Crystal record: Hf5MoNi4 (P4/mmm)

Hf5MoNi4 was built from Hf5MoRu4 (P4/mmm) by replacing Ru by Ni.

How was it computed?
Structure relaxed by r2SCAN in a DFT program. Relaxed separately: the hybrid HSE06 and PBEsol.

Computing times, on virtual CPUs of a shared AMD EPYC server
Method | k-points | One run
r2SCAN | 10×10×2 | 78 s on 1 CPU
PBEsol | 10×10×2 | 54 s on 1 CPU
r2SCAN (second run) | 10×10×2 | 37 s on 1 CPU
HSE06 | 10×10×2 | 68 s on 8 CPUs
HISS | 10×10×2 | 90 s on 8 CPUs
One run is the wall time to compute the 10-atom cell from scratch, at fixed geometry with those k-points, plus any analysis of its bands, orbitals and charges, which differs between methods.

The properties listed below are for a state with no moment on Ni. HSE06 tends to make a metal's bands too wide and its moments too large, so a GGA is often nearer to measurement. The density of states is a broadened average over interpolated bands, and can be 20% or more from the value at the Fermi level itself.

Where are the atoms?
{"space_group": "P4/mmm (No. 123)", "abc_angstrom": [3.215, 3.215, 15.764], "angles": [90, 90, 90], "sites": [["Mo", "1d", 0.5, 0.5, 0.5], ["Ni", "2h", 0.5, 0.5, 0.1007], ["Ni", "2h", 0.5, 0.5, 0.2926], ["Hf", "1a", 0, 0, 0], ["Hf", "2g", 0, 0, 0.1964], ["Hf", "2g", 0, 0, 0.3963]]}

What is known of its stability?
At 0 K, PBEsol finds no imaginary vibration at the zone centre, though the machine-learned potential SevenNet-l3i5 finds it unstable, with imaginary vibration in a supercell of 40 atoms (down to 57i cm⁻¹).

What does the calculation predict?
Property | r2SCAN | HSE06 | PBEsol
Formation energy (eV/atom) | −0.316 | −0.277 | −0.344
Volume per atom (Å³) | 16.30 | 16.47 | 15.96
Bulk modulus (GPa) | 159 | n/a | 164
Density of states at E_F (states/eV per atom) | 0.87 | 0.64 | 0.93
Shear modulus (GPa) | 48 | n/a | 50
Debye temperature from elasticity (K) | 261 | n/a | 264

It has no band gap in r2SCAN, and the states at the Fermi level are mainly Hf d and Ni d. It has none in HSE06 or HISS either.